Relaxed structures: NiO

A uniaxial stress strained NiO along [11-20]. Positive strain is tensile. The atoms and the rest of the lattice relaxed, so that the only stress is the imposed one.

NiO (R-3m), -2% uniaxial strain along [11-20], spin-polarized, relaxed in PBEsol (VASP):
{"group": "C2/m", "cell": {"a": 5.049, "b": 2.865, "c": 2.94, "beta": 125.1}, "sites": [["Ni", "2a", 0, 0, 0], ["O", "2d", 0, 0.5, 0.5]]}

NiO (R-3m), -1% uniaxial strain along [11-20], spin-polarized, relaxed in PBEsol (VASP):
{"group": "C2/m", "cell": {"a": 5.034, "b": 2.894, "c": 2.922, "beta": 124.96}, "sites": [["Ni", "2a", 0, 0, 0], ["O", "2d", 0, 0.5, 0.5]]}

NiO (R-3m), +1% uniaxial strain along [11-20], spin-polarized, relaxed in PBEsol (VASP):
{"group": "C2/m", "cell": {"a": 5.005, "b": 2.952, "c": 2.886, "beta": 124.71}, "sites": [["Ni", "2a", 0, 0, 0], ["O", "2d", 0, 0.5, 0.5]]}

NiO (R-3m), +2% uniaxial strain along [11-20], spin-polarized, relaxed in PBEsol (VASP):
{"group": "C2/m", "cell": {"a": 4.99, "b": 2.981, "c": 2.869, "beta": 124.59}, "sites": [["Ni", "2a", 0, 0, 0], ["O", "2d", 0, 0.5, 0.5]]}

NiO (R-3m), +2% uniaxial strain along [11-20], other dimensions held, spin-polarized, relaxed in PBEsol (VASP):
{"group": "C2/m", "cell": {"a": 5.019, "b": 2.981, "c": 2.904, "beta": 124.82}, "sites": [["Ni", "2a", 0, 0, 0], ["O", "2d", 0, 0.5, 0.5]]}
